Relaxed structures: NbRhCu4

In NbRhCu4, one Nb atom in 4 was replaced by V, Mo or Hf. All runs used one cell of 24 atoms, in which the atoms and the lattice relaxed.

V substituting for Nb in NbRhCu4 (F-43m), 1 in 4, relaxed in r2SCAN (VASP):
{"group": "P-43m", "cell": {"a": 6.704}, "sites": [["Cu", "4e", 0.3751, 0.3751, 0.6249], ["Cu", "12i", 0.1233, 0.1233, 0.6272], ["Nb", "3c", 0, 0.5, 0.5], ["Rh", "4e", 0.2501, 0.2501, 0.2501], ["V", "1a", 0, 0, 0]]}

V substituting for Nb in NbRhCu4 (F-43m), 1 in 4, relaxed in PBEsol (VASP):
{"group": "P-43m", "cell": {"a": 6.673}, "sites": [["Cu", "4e", 0.3751, 0.3751, 0.6249], ["Cu", "12i", 0.1235, 0.1235, 0.6269], ["Nb", "3c", 0, 0.5, 0.5], ["Rh", "4e", 0.2501, 0.2501, 0.2501], ["V", "1a", 0, 0, 0]]}

V substituting for Nb in NbRhCu4 (F-43m), 1 in 4, relaxed in r2SCAN-L (VASP):
{"group": "P-43m", "cell": {"a": 6.744}, "sites": [["Cu", "4e", 0.375, 0.375, 0.625], ["Cu", "12i", 0.1234, 0.1234, 0.6271], ["Nb", "3c", 0, 0.5, 0.5], ["Rh", "4e", 0.2502, 0.2502, 0.2502], ["V", "1a", 0, 0, 0]]}

Mo substituting for Nb in NbRhCu4 (F-43m), 1 in 4, relaxed in r2SCAN (VASP):
{"group": "P-43m", "cell": {"a": 6.713}, "sites": [["Cu", "4e", 0.3753, 0.3753, 0.6247], ["Cu", "12i", 0.1241, 0.1241, 0.6258], ["Mo", "1a", 0, 0, 0], ["Nb", "3c", 0, 0.5, 0.5], ["Rh", "4e", 0.2484, 0.2484, 0.2484]]}

Mo substituting for Nb in NbRhCu4 (F-43m), 1 in 4, relaxed in PBEsol (VASP):
{"group": "P-43m", "cell": {"a": 6.681}, "sites": [["Cu", "4e", 0.3753, 0.3753, 0.6247], ["Cu", "12i", 0.1242, 0.1242, 0.6257], ["Mo", "1a", 0, 0, 0], ["Nb", "3c", 0, 0.5, 0.5], ["Rh", "4e", 0.2484, 0.2484, 0.2484]]}

Mo substituting for Nb in NbRhCu4 (F-43m), 1 in 4, relaxed in r2SCAN-L (VASP):
{"group": "P-43m", "cell": {"a": 6.753}, "sites": [["Cu", "4e", 0.3753, 0.3753, 0.6247], ["Cu", "12i", 0.1241, 0.1241, 0.6257], ["Mo", "1a", 0, 0, 0], ["Nb", "3c", 0, 0.5, 0.5], ["Rh", "4e", 0.2487, 0.2487, 0.2487]]}

Hf substituting for Nb in NbRhCu4 (F-43m), 1 in 4, relaxed in r2SCAN (VASP):
{"group": "P-43m", "cell": {"a": 6.743}, "sites": [["Cu", "4e", 0.3753, 0.3753, 0.6247], ["Cu", "12i", 0.125, 0.125, 0.6237], ["Hf", "1a", 0, 0, 0], ["Nb", "3c", 0, 0.5, 0.5], ["Rh", "4e", 0.2537, 0.2537, 0.2537]]}

Hf substituting for Nb in NbRhCu4 (F-43m), 1 in 4, relaxed in PBEsol (VASP):
{"group": "P-43m", "cell": {"a": 6.711}, "sites": [["Cu", "4e", 0.3753, 0.3753, 0.6247], ["Cu", "12i", 0.125, 0.125, 0.6237], ["Hf", "1a", 0, 0, 0], ["Nb", "3c", 0, 0.5, 0.5], ["Rh", "4e", 0.2537, 0.2537, 0.2537]]}

Hf substituting for Nb in NbRhCu4 (F-43m), 1 in 4, relaxed in r2SCAN-L (VASP):
{"group": "P-43m", "cell": {"a": 6.784}, "sites": [["Cu", "4e", 0.3753, 0.3753, 0.6247], ["Cu", "12i", 0.1251, 0.1251, 0.6236], ["Hf", "1a", 0, 0, 0], ["Nb", "3c", 0, 0.5, 0.5], ["Rh", "4e", 0.2536, 0.2536, 0.2536]]}
